Relaxed structures: WRh3Al2

The outermost plane of Al on both faces of a (101) film of WRh3Al2 was replaced by Ti, Co or Ga. The film has 24 atoms in its cell. They relaxed, at the in-plane lattice that an earlier step gave it.

A (101) film of WRh3Al2, about 11 Å thick ({301} on the underlying tetragonal axes), relaxed in PBEsol:
24
Lattice="10.3569 0 0 0 2.8554 0 0 0 23.1213" pbc="T T F"
Al 6.337 0 6.516
Rh 1.164 1.428 6.688
Rh 4.527 1.428 7.355
W 9.639 0 7.744
Al 2.583 0 8.144
Rh 7.458 1.428 8.26
Al 5.473 0 9.174
Rh 0.687 1.428 9.404
Rh 3.557 1.428 10.114
W 8.799 0 10.219
Rh 6.568 1.428 10.998
Al 1.767 0 11.21
Al 4.653 0 11.911
Rh 10.21 1.428 12.123
W 7.979 0 12.903
Rh 2.864 1.428 13.007
Rh 5.734 1.428 13.718
Al 0.947 0 13.947
Rh 9.32 1.428 14.862
Al 3.838 0 14.978
W 7.139 0 15.377
Rh 1.894 1.428 15.766
Rh 5.256 1.428 16.433
Al 0.084 0 16.605

A (101) film of WRh3Al2, about 11 Å thick ({301} on the underlying tetragonal axes), relaxed in r2SCAN:
24
Lattice="10.3569 0 0 0 2.8554 0 0 0 23.1213" pbc="T T F"
Al 6.32 0 6.496
Rh 1.176 1.428 6.67
Rh 4.516 1.428 7.337
W 9.637 0 7.734
Al 2.58 0 8.144
Rh 7.445 1.428 8.226
Al 5.47 0 9.159
Rh 0.701 1.428 9.394
Rh 3.563 1.428 10.113
W 8.8 0 10.206
Rh 6.556 1.428 10.99
Al 1.768 0 11.21
Al 4.653 0 11.912
Rh 10.221 1.428 12.131
W 7.977 0 12.915
Rh 2.858 1.428 13.009
Rh 5.72 1.428 13.727
Al 0.95 0 13.962
Rh 9.333 1.428 14.895
Al 3.841 0 14.977
W 7.14 0 15.387
Rh 1.904 1.428 15.785
Rh 5.245 1.428 16.451
Al 0.101 0 16.625

A (101) film of WRh3Al2, about 11 Å thick ({301} on the underlying tetragonal axes), with Ti for the outermost Al, relaxed in PBEsol:
24
Lattice="10.3569 0 0 0 2.8554 0 0 0 23.0892" pbc="T T F"
Ti 6.391 0 6.388
Rh 1.139 1.428 6.666
Rh 4.644 1.428 7.276
W 9.61 0 7.72
Al 2.592 0 8.09
Rh 7.412 1.428 8.214
Al 5.476 0 9.177
Rh 0.68 1.428 9.386
Rh 3.555 1.428 10.075
W 8.808 0 10.214
Rh 6.574 1.428 10.992
Al 1.775 0 11.187
Al 4.646 0 11.902
Rh 10.203 1.428 12.097
W 7.97 0 12.875
Rh 2.865 1.428 13.014
Rh 5.74 1.428 13.704
Al 0.944 0 13.913
Rh 9.365 1.428 14.875
Al 3.829 0 14.999
W 7.167 0 15.369
Rh 1.777 1.428 15.813
Rh 5.282 1.428 16.423
Ti 0.03 0 16.701

A (101) film of WRh3Al2, about 11 Å thick ({301} on the underlying tetragonal axes), with Ti for the outermost Al, relaxed in r2SCAN:
24
Lattice="10.3569 0 0 0 2.8554 0 0 0 23.0892" pbc="T T F"
Ti 6.351 0 6.34
Rh 1.152 1.428 6.651
Rh 4.616 1.428 7.262
W 9.61 0 7.714
Al 2.582 0 8.099
Rh 7.4 1.428 8.167
Al 5.478 0 9.159
Rh 0.694 1.428 9.381
Rh 3.562 1.428 10.077
W 8.805 0 10.2
Rh 6.564 1.428 10.983
Al 1.775 0 11.189
Al 4.645 0 11.9
Rh 10.214 1.428 12.106
W 7.973 0 12.889
Rh 2.858 1.428 13.012
Rh 5.726 1.428 13.708
Al 0.943 0 13.93
Rh 9.377 1.428 14.923
Al 3.838 0 14.99
W 7.167 0 15.375
Rh 1.805 1.428 15.827
Rh 5.269 1.428 16.438
Ti 0.07 0 16.749

A (101) film of WRh3Al2, about 11 Å thick ({301} on the underlying tetragonal axes), with Co for the outermost Al, spin-polarized, relaxed in PBEsol:
24
Lattice="10.3569 0 0 0 2.8554 0 0 0 23.0892" pbc="T T F"
Co 6.556 0 6.449
Rh 1.136 1.428 6.667
Rh 4.659 1.428 7.325
W 9.593 0 7.724
Al 2.645 0 8.079
Rh 7.451 1.428 8.288
Al 5.475 0 9.152
Rh 0.684 1.428 9.371
Rh 3.545 1.428 10.09
W 8.808 0 10.206
Rh 6.568 1.428 10.993
Al 1.766 0 11.19
Al 4.654 0 11.899
Rh 10.209 1.428 12.097
W 7.969 0 12.883
Rh 2.876 1.428 13
Rh 5.737 1.428 13.718
Al 0.945 0 13.938
Rh 9.327 1.428 14.801
Al 3.776 0 15.01
W 7.185 0 15.365
Rh 1.762 1.428 15.764
Rh 5.284 1.428 16.422
Co 10.221 0 16.641

A (101) film of WRh3Al2, about 11 Å thick ({301} on the underlying tetragonal axes), with Co for the outermost Al, spin-polarized, relaxed in r2SCAN:
24
Lattice="10.3569 0 0 0 2.8554 0 0 0 23.0892" pbc="T T F"
Co 6.534 0 6.391
Rh 1.16 1.428 6.639
Rh 4.637 1.428 7.319
W 9.612 0 7.713
Al 2.639 0 8.086
Rh 7.453 1.428 8.265
Al 5.479 0 9.146
Rh 0.708 1.428 9.36
Rh 3.552 1.428 10.092
W 8.801 0 10.179
Rh 6.559 1.428 10.99
Al 1.765 0 11.19
Al 4.655 0 11.899
Rh 10.219 1.428 12.099
W 7.977 0 12.91
Rh 2.869 1.428 12.997
Rh 5.713 1.428 13.729
Al 0.942 0 13.943
Rh 9.325 1.428 14.825
Al 3.782 0 15.003
W 7.166 0 15.376
Rh 1.783 1.428 15.77
Rh 5.26 1.428 16.451
Co 10.244 0 16.698

A (101) film of WRh3Al2, about 11 Å thick ({301} on the underlying tetragonal axes), with Ga for the outermost Al, relaxed in PBEsol:
24
Lattice="10.3569 0 0 0 2.8554 0 0 0 23.0892" pbc="T T F"
Ga 6.332 0 6.45
Rh 1.169 1.428 6.673
Rh 4.512 1.428 7.348
W 9.647 0 7.729
Al 2.579 0 8.135
Rh 7.471 1.428 8.244
Al 5.479 0 9.159
Rh 0.689 1.428 9.39
Rh 3.559 1.428 10.101
W 8.794 0 10.199
Rh 6.567 1.428 10.982
Al 1.768 0 11.194
Al 4.653 0 11.895
Rh 10.21 1.428 12.107
W 7.983 0 12.89
Rh 2.861 1.428 12.989
Rh 5.732 1.428 13.699
Al 0.941 0 13.931
Rh 9.306 1.428 14.845
Al 3.842 0 14.954
W 7.13 0 15.36
Rh 1.909 1.428 15.741
Rh 5.252 1.428 16.416
Ga 0.089 0 16.639

A (101) film of WRh3Al2, about 11 Å thick ({301} on the underlying tetragonal axes), with Ga for the outermost Al, relaxed in r2SCAN:
24
Lattice="10.3569 0 0 0 2.8554 0 0 0 23.0892" pbc="T T F"
Ga 6.317 0 6.425
Rh 1.179 1.428 6.655
Rh 4.501 1.428 7.331
W 9.643 0 7.719
Al 2.576 0 8.135
Rh 7.457 1.428 8.215
Al 5.475 0 9.144
Rh 0.701 1.428 9.38
Rh 3.564 1.428 10.099
W 8.796 0 10.187
Rh 6.555 1.428 10.974
Al 1.768 0 11.194
Al 4.653 0 11.895
Rh 10.222 1.428 12.116
W 7.982 0 12.902
Rh 2.856 1.428 12.99
Rh 5.72 1.428 13.709
Al 0.946 0 13.945
Rh 9.321 1.428 14.874
Al 3.844 0 14.954
W 7.134 0 15.37
Rh 1.92 1.428 15.758
Rh 5.242 1.428 16.434
Ga 0.104 0 16.664
